Relaxed structures: Hg2Zn3Se4Te

In Hg2Zn3Se4Te, one Hg atom in 6 (site 2 of 2) was replaced by Al or Cd. All runs used one cell of 30 atoms, in which the atoms and the lattice relaxed.

Al substituting for Hg (site 2 of 2) in Hg2Zn3Se4Te (Cm), 1 in 6, relaxed in r2SCAN:
30
Lattice="-6.2789 -3.6209 -0.003 -6.2826 3.6273 -0.0061 2.0817 -1.2019 -17.353" pbc="T T T"
Zn -6.285 -1.194 -17.201
Zn -2.105 -1.208 -17.198
Zn -4.207 2.429 -17.191
Se -4.199 -2.401 -16.465
Se -6.299 1.216 -16.468
Se -2.102 1.214 -16.486
Zn -4.202 -2.399 -13.996
Zn -6.303 1.217 -14
Zn -2.102 1.214 -14.012
Se -8.408 0.001 -13.283
Se -4.202 0.033 -13.28
Se 0 0 -13.272
Hg -8.439 -0.025 -10.614
Hg 0.049 -0.028 -10.601
Hg -4.194 0.072 -10.611
Se -6.292 -1.197 -9.609
Se -2.105 -1.201 -9.606
Se -4.198 2.423 -9.19
Hg -6.274 -1.212 -7.005
Hg -2.084 -1.209 -7.002
Al -4.189 2.419 -6.779
Se -4.184 -2.576 -5.913
Se -6.14 1.291 -5.916
Se -2.24 1.293 -5.916
Zn -6.241 1.235 -3.45
Zn -2.133 1.231 -3.45
Zn -4.187 -2.461 -3.447
Te -8.348 0.02 -2.507
Te -4.188 -0.029 -2.504
Te -0.029 0.017 -2.495

Al substituting for Hg (site 2 of 2) in Hg2Zn3Se4Te (Cm), 1 in 6, relaxed in PBEsol:
30
Lattice="-6.2419 -3.5997 -0.0032 -6.2453 3.6057 -0.0063 2.0688 -1.1944 -17.2039" pbc="T T T"
Zn -6.247 -1.188 -17.048
Zn -2.091 -1.201 -17.045
Zn -4.181 2.414 -17.036
Se -4.173 -2.388 -16.323
Se -6.261 1.208 -16.326
Se -2.089 1.206 -16.344
Zn -4.175 -2.384 -13.866
Zn -6.265 1.208 -13.87
Zn -2.087 1.205 -13.882
Se -8.357 0.001 -13.161
Se -4.175 0.031 -13.157
Se 0.001 0 -13.151
Hg -8.378 -0.02 -10.518
Hg 0.039 -0.023 -10.507
Hg -4.168 0.06 -10.515
Se -6.253 -1.191 -9.523
Se -2.091 -1.195 -9.52
Se -4.172 2.409 -9.164
Hg -6.242 -1.199 -6.934
Hg -2.079 -1.2 -6.931
Al -4.167 2.406 -6.746
Se -4.165 -2.544 -5.872
Se -6.121 1.279 -5.876
Se -2.216 1.279 -5.875
Zn -4.163 -2.446 -3.419
Zn -6.205 1.229 -3.423
Zn -2.121 1.224 -3.422
Te -8.299 0.021 -2.487
Te -4.164 -0.029 -2.484
Te -0.03 0.017 -2.473

Cd substituting for Hg (site 2 of 2) in Hg2Zn3Se4Te (Cm), 1 in 6, relaxed in r2SCAN:
30
Lattice="-6.3087 -3.6422 0.001 -6.3088 3.6424 0.0021 2.1072 -1.2166 -17.2994" pbc="T T T"
Zn -6.304 -1.216 -17.134
Zn -2.098 -1.217 -17.135
Zn -4.202 2.426 -17.134
Se -4.201 -2.43 -16.405
Se -6.305 1.211 -16.404
Se -2.098 1.211 -16.405
Zn -4.203 -2.429 -13.948
Zn -6.306 1.213 -13.947
Zn -2.1 1.213 -13.949
Se -8.41 -0.002 -13.235
Se -4.203 -0.001 -13.236
Se 0.003 -0.002 -13.238
Hg -8.411 -0.007 -10.582
Hg -4.199 0.003 -10.583
Hg 0.011 -0.006 -10.584
Se -6.302 -1.217 -9.529
Se -2.097 -1.218 -9.53
Se -4.2 2.425 -9.51
Hg -6.31 -1.213 -6.886
Hg -2.104 -1.214 -6.887
Cd -4.206 2.429 -6.876
Se -4.206 -2.444 -5.854
Se -6.295 1.223 -5.853
Se -2.117 1.222 -5.853
Zn -4.206 -2.427 -3.419
Zn -6.31 1.214 -3.418
Zn -2.103 1.214 -3.419
Te -8.411 0.001 -2.472
Te -4.206 -0.001 -2.473
Te -0.001 0.001 -2.474

Cd substituting for Hg (site 2 of 2) in Hg2Zn3Se4Te (Cm), 1 in 6, relaxed in PBEsol:
30
Lattice="-6.2651 -3.6178 0.0011 -6.2646 3.6169 0.0023 2.0928 -1.2083 -17.186" pbc="T T T"
Zn -6.259 -1.209 -17.013
Zn -2.083 -1.209 -17.014
Zn -4.172 2.408 -17.012
Se -4.171 -2.415 -16.297
Se -6.26 1.202 -16.296
Se -2.083 1.202 -16.298
Zn -4.174 -2.413 -13.848
Zn -6.262 1.204 -13.847
Zn -2.085 1.204 -13.849
Se -8.351 -0.003 -13.143
Se -4.174 -0.001 -13.144
Se 0.003 -0.002 -13.146
Hg -8.352 -0.006 -10.509
Hg -4.171 0.001 -10.51
Hg 0.009 -0.005 -10.511
Se -6.259 -1.209 -9.467
Se -2.083 -1.21 -9.468
Se -4.171 2.408 -9.452
Hg -6.265 -1.206 -6.847
Hg -2.088 -1.206 -6.848
Cd -4.176 2.411 -6.841
Se -4.176 -2.428 -5.824
Se -6.25 1.213 -5.823
Se -2.102 1.213 -5.824
Zn -4.178 -2.413 -3.406
Zn -6.265 1.206 -3.405
Zn -2.09 1.207 -3.405
Te -8.352 0 -2.454
Te -4.177 -0.002 -2.455
Te -0.001 0.001 -2.456
